Monoclinic Ag10CoPb3O12 from first principles

The starting structure is that of Ag10CuPb3O12 (C2), with Cu replaced by Co.

VASP relaxed the atoms and the lattice in PBE+U, with PBE PAW potentials (O, Co, Ag, Pb_d), a 520 eV cutoff, Gaussian smearing of 0.05 eV, U = 3.32 eV on Co d and 3×3×4 k-points along the computed cell's own vectors. r2SCAN was run once at that geometry, with no U, from the same starting spins. The spins are collinear and spin–orbit coupling is left out, so no moment has an orbital part. An atom's moment is the part within a sphere round it, so the atoms' moments needn't add up to the cell's. In a test, such moments on V to Ni lay typically 0.2 to 0.4 μB from measured ordered moments.

Computing times, on virtual CPUs of a shared server
Method | k-points | Work | Runs | Total CPU time
PBE+U (VASP) | 3×3×4 | 1 cell of 26 atoms, relaxed | 4 | 13 h
r2SCAN (VASP) | 3×3×4 | 1 cell of 26 atoms, fixed geometry | 1 | 3 h
A total includes any relaxation, mostly from another method's geometry, and further runs for band edges, spin states, other properties or references, whose cells and meshes can differ.

In a metal, r2SCAN tends to overstate moments. The PBE+U formation energy is against the pure elements, each relaxed by the same method but with no U on Co. It includes the fitted corrections of Wang et al. (2021) that the Materials Project uses: −0.687 eV for each O and −1.638 eV for each Co. In a test on known compounds, such values lay typically 0.05 eV per atom from measured enthalpies, and over 0.18 in one case of ten. It doesn't show whether the crystal is stable against other compounds.

Property | Method and value
Net spin moment of the 26-atom cell | PBE+U gives 3.94 μB, r2SCAN gives 3.72 μB
Formation energy | PBE+U gives −0.772 eV/atom
Volume | PBE+U gives 14.99 Å³ per atom

In PBE+U the state given has parallel spins, and no gap or one of under 0.1 eV. Its spins started with sizes of 4 μB on Co. The crystal was relaxed from a start with parallel spins. No other order was tried, so the true one is left open. The relaxation kept the symmetry of the atoms and their starting spins. Any distortions of under 0.02 Å were then averaged out.

The crystal is monoclinic (C2). Its 26-atom cell in extended XYZ format, in Å:
26
Lattice="7.0861 -5.1237 -0.0109 7.0861 5.1237 -0.0109 -2.4526 0 5.3724" pbc="T T T"
O 4.017 0.52 3.929
O 12.25 0.645 1.127
O 5.329 -0.683 1.039
O 11.031 -0.59 3.843
O 3.869 -2.393 4.235
O 5.002 2.507 1.514
O 6.391 -0.683 4.311
O 0.688 -0.59 1.507
O 7.702 0.52 1.422
O -0.53 0.645 4.223
O 6.717 2.507 3.836
O 7.851 -2.393 1.115
Co 7.086 -0.841 -0.011
Ag 8.113 -0.003 5.354
Ag 2.367 -0.012 2.698
Ag 9.352 -0.012 2.653
Ag 3.606 -0.003 -0.004
Ag 1.757 -2.55 4.028
Ag 9.963 -2.55 1.322
Ag 7.49 -2.511 3.391
Ag 8.643 2.508 0.738
Ag 4.23 -2.511 1.959
Ag 3.077 2.508 4.612
Pb 5.86 4.251 2.675
Pb 5.86 0.738 2.675
Pb 7.086 -4.15 -0.011

Spin moments in μB, in the same order of atoms:
PBE+U: 0.10 0.01 0.10 0.01 0.09 0.01 0.10 0.01 0.10 0.01 0.01 0.09 3.02 0.01 0.02 0.02 0.01 0.02 0.02 0.02 0.01 0.02 0.01 0.00 0.01 0.00
r2SCAN: 0.09 0.00 0.09 0.01 0.08 0.01 0.09 0.01 0.09 0.00 0.01 0.08 2.91 0.01 0.01 0.01 0.01 0.01 0.01 0.02 0.01 0.02 0.01 0.00 0.00 0.00